Computed properties of SrLaZn2Si2 (Pmma)

SrLaZn2Si2 was modelled from SrLaZn2Si2 (P-3m1) by rearranging the Sr and La atoms into a pattern of space group P2/m.

VASP relaxed the cell in r2SCAN, with PBE PAW potentials (Si, Zn, Sr_sv, La), a 450 eV cutoff, Gaussian smearing of 0.1 eV. That geometry also served for the hybrid HSE06 (VASP). A copy was also relaxed with PBEsol (VASP) and the machine-learned potential SevenNet-l3i5.

Computing times, on virtual CPUs of a shared Intel Xeon server
Method | k-points | One run
r2SCAN (VASP) | 4×8×5 | 4.7 min on 8 CPUs
PBEsol (VASP) | 4×8×5 | 5.2 min on 2 CPUs
TM (VASP) | 4×8×5 | 73 min on 4 CPUs
r2SCAN+rVV10 (VASP) | 4×8×5 | 9.2 min on 6 CPUs
HSE06 (VASP) | 4×8×6 | 51 min on 16 CPUs
SevenNet-l3i5 | n/a | under 1 s on 1 CPU
One run is the wall time to compute the 12-atom cell from scratch, at fixed geometry with those k-points, plus any analysis of its bands, orbitals and charges, which differs between methods. HSE06 (VASP) takes its exact exchange from every second k-point along each axis.

HSE06 tends to make a metal's bands too wide and its moments too large, so a GGA is often nearer to measurement. The density of states is a broadened average over interpolated bands, and can be 20% or more from the value at the Fermi level itself.

data_SrLaZn2Si2
_symmetry_space_group_name_H-M 'Pmma'
_symmetry_Int_Tables_number 51
_cell_length_a 8.936
_cell_length_b 4.23
_cell_length_c 7.322
_cell_angle_alpha 90
_cell_angle_beta 90
_cell_angle_gamma 90
loop_
_atom_site_label
_atom_site_fract_x
_atom_site_fract_y
_atom_site_fract_z
Si1 0.75 0.5 0.1709
Si2 0.25 0 0.3374
Zn1 0.25 0.5 0.1658
Zn2 0.25 0 0.6674
Sr1 0 0 0
La1 0 0.5 0.5

Property | r2SCAN | HSE06 | PBEsol | SevenNet-l3i5
Formation energy (eV/atom) | −0.604 | n/a | −0.541 | −0.552
Volume per atom (Å³) | 23.06 | n/a | 22.31 | 23.18
Bulk modulus (GPa) | n/a | n/a | n/a | 59
Density of states within 0.4 eV of E_F (states/eV per atom) | 0.46 | 0.41 | 0.51 | n/a

It has no band gap in r2SCAN, and the states at the Fermi level are mainly La d and Zn p. It has none in HSE06 either. r2SCAN in the program GPAW has no result, as it didn't converge within the allowed steps. PBEsol in the program GPAW has no result, as it didn't converge within the allowed steps.

At 0 K, SevenNet-l3i5 finds no imaginary vibration in a supercell of 24 atoms.